B4N2PAs (Pmm2)

B4N2PAs was derived from In4N2PAs (Pmm2; itself made from InP by substitution) by replacing In by B.

r2SCAN: meta-GGA DFT (our DFT code), gave the structure
HSE06: hybrid DFT (our DFT code), at the r2SCAN geometry

Computing times, on virtual CPUs of a shared AMD EPYC server
Method | k-points | One run
r2SCAN (our DFT code) | 9×4×6 | 29 s on 1 CPU
r2SCAN (VASP) | 9×4×6 | not given
r2SCAN+rVV10 (VASP) | 9×4×6 | not given
TM (VASP) | 9×4×6 | not given
HSE06 (our DFT code) | 9×4×6 | 49 s on 2 CPUs
Hartree-Fock+SOC (our DFT code) | 5×3×4 | 3.3 min on 2 CPUs
One run is the wall time to compute the 8-atom cell from scratch, at fixed geometry with those k-points, plus any analysis of its bands, orbitals and charges, which differs between methods.

The formation energy's elemental references include orthorhombic P. For the thermal conductivity, force constants were fitted to randomly displaced supercells, with k-meshes of their own, for the phonons' Boltzmann equation with three-phonon, four-phonon and isotope scattering. The crystal is perfect, ordered and at its 0 K volume, and conduction and scattering by electrons are left out. With r2SCAN or PBEsol, half of about 90 measured crystals came within a fifth and nine in ten within a factor of 2, not counting the softest and most anharmonic, for which no value is given. A random alloy can conduct several times less than an ordered one, and tens of times less if its masses differ widely.

{"space_group": "Pmm2 (No. 25)", "abc_angstrom": [2.946, 5.891, 4.205], "angles": [90, 90, 90], "sites": [["N", "2h", 0.5, 0.2541, 0.7501], ["P", "1b", 0, 0.5, 0.2478], ["As", "1a", 0, 0, 0.2519], ["B", "2g", 0, 0.2578, 0.9534], ["B", "1d", 0.5, 0.5, 0.536], ["B", "1c", 0.5, 0, 0.5573]]}

Method | Band gap (eV) | Formation energy (eV/atom) | Volume per atom (Å³) | Mean lattice thermal conductivity at 300 K (W/(m K))
r2SCAN | 0.24 | −0.138 | 9.12 | 39.9
HSE06 | 0.83 | n/a | n/a | n/a

The r2SCAN gap is so narrow that the bands may be crossed or inverted. Hartree-Fock typically makes a semiconductor's gap 5.9 eV too wide. Hartree-Fock+SOC in our DFT code disagrees on the band gap, giving 7.05 eV. LDA in the program VASP disagrees on the formation energy, giving −0.284 eV/atom.

At 0 K, r2SCAN finds no imaginary vibration at the zone centre.